Relaxed structures: GaB3SbP3

In GaB3SbP3, every P atom was replaced by N or As. Each began in the structure of GaB3SbP3, and the atoms and the lattice relaxed within its symmetry.

GaB3SbAs3 (R3m), held on the lattice of GaB3SbP3, relaxed in PBEsol (VASP):
{"group": "R3m", "cell": {"a": 7.0, "c": 8.493}, "sites": [["As", "9b", 0.18, 0.3601, 0.0854], ["B", "9b", 0.0109, 0.5054, 0.9954], ["Ga", "3a", 0, 0, 0.0187], ["Sb", "3a", 0, 0, 0.7388]]}
